Relaxed structures: Sr2TiSnO6

In Sr2TiSnO6, every Sn atom was replaced by Zr, Nb, Hf or Pb. Each began in the structure of Sr2TiSnO6, and the atoms and the lattice relaxed within its symmetry.

Sr2TiZrO6 (P4/mmm), unstable to distortion according to a learned potential, relaxed in PBEsol (VASP):
{"group": "P4/mmm", "cell": {"a": 4.036, "c": 8.002}, "sites": [["O", "2e", 0, 0.5, 0.5], ["O", "2f", 0, 0.5, 0], ["O", "2h", 0.5, 0.5, 0.2616], ["Sr", "2g", 0, 0, 0.2639], ["Ti", "1d", 0.5, 0.5, 0.5], ["Zr", "1c", 0.5, 0.5, 0]]}

Sr2TiPbO6 (P4/mmm), unstable to distortion according to a learned potential, relaxed in PBEsol (VASP):
{"group": "P4/mmm", "cell": {"a": 4.078, "c": 8.109}, "sites": [["O", "2e", 0, 0.5, 0.5], ["O", "2f", 0, 0.5, 0], ["O", "2h", 0.5, 0.5, 0.2672], ["Pb", "1c", 0.5, 0.5, 0], ["Sr", "2g", 0, 0, 0.2684], ["Ti", "1d", 0.5, 0.5, 0.5]]}
